Relaxed structures: KH2PO3Se

Shear strain was applied to KH2PO3Se between [100] and [010]. The strain is the decrease of the right angle between them, in hundredths of a radian. Only the atoms relaxed in the strained cells.

KH2PO3Se (Cm), +1.2% shear strain between [100] and [010], relaxed in r2SCAN (VASP):
8
Lattice="3.2507 -3.1616 -0.0061 3.2887 3.201 -0.0061 -2.0036 -0.012 5.7131" pbc="T T T"
O 0.487 0.004 0.594
P 2.013 0.014 0.659
H 2.989 -1.949 1.104
H 2.996 1.98 1.089
O 2.44 1.256 1.542
O 2.45 -1.209 1.559
K 4.308 0.02 3.449
Se 0.988 -0.003 4.483

KH2PO3Se (Cm), +1.2% shear strain between [100] and [010], relaxed in PBEsol (VASP):
8
Lattice="3.2434 -3.1399 -0.001 3.2813 3.1791 -0.001 -1.9902 -0.0119 5.7224" pbc="T T T"
O 0.469 0.005 0.619
P 2.021 0.014 0.671
H 3.012 -1.986 1.102
H 3.02 2.017 1.087
O 2.44 1.266 1.548
O 2.45 -1.216 1.568
K 4.278 0.017 3.471
Se 0.963 -0.005 4.473

KH2PO3Se (Cm), +2.4% shear strain between [100] and [010], relaxed in r2SCAN (VASP):
8
Lattice="3.2317 -3.1419 -0.006 3.3077 3.2207 -0.0062 -2.0036 -0.024 5.7131" pbc="T T T"
O 0.488 0.009 0.593
P 2.013 0.028 0.658
H 2.985 -1.934 1.112
H 3 1.995 1.082
O 2.436 1.279 1.533
O 2.455 -1.185 1.567
K 4.307 0.04 3.45
Se 0.988 -0.006 4.483

KH2PO3Se (Cm), +2.4% shear strain between [100] and [010], relaxed in PBEsol (VASP):
8
Lattice="3.2245 -3.1203 -0.001 3.3003 3.1986 -0.001 -1.9902 -0.0239 5.7224" pbc="T T T"
O 0.469 0.009 0.619
P 2.021 0.029 0.67
H 3.008 -1.97 1.109
H 3.024 2.032 1.079
O 2.435 1.29 1.538
O 2.455 -1.191 1.578
K 4.277 0.035 3.472
Se 0.963 -0.011 4.473

KH2PO3Se (Cm), +3.6% shear strain between [100] and [010], relaxed in r2SCAN (VASP):
8
Lattice="3.2127 -3.1222 -0.006 3.3267 3.2405 -0.0062 -2.0036 -0.036 5.7131" pbc="T T T"
O 0.488 0.013 0.593
P 2.014 0.041 0.658
H 2.981 -1.919 1.119
H 3.002 2.01 1.074
O 2.431 1.302 1.524
O 2.46 -1.161 1.576
K 4.306 0.06 3.452
Se 0.989 -0.009 4.482

KH2PO3Se (Cm), +3.6% shear strain between [100] and [010], relaxed in PBEsol (VASP):
8
Lattice="3.2055 -3.1008 -0.001 3.3192 3.2182 -0.001 -1.9902 -0.0358 5.7224" pbc="T T T"
O 0.47 0.014 0.618
P 2.021 0.043 0.67
H 3.003 -1.954 1.117
H 3.028 2.047 1.072
O 2.431 1.314 1.528
O 2.46 -1.166 1.587
K 4.277 0.052 3.474
Se 0.964 -0.016 4.472
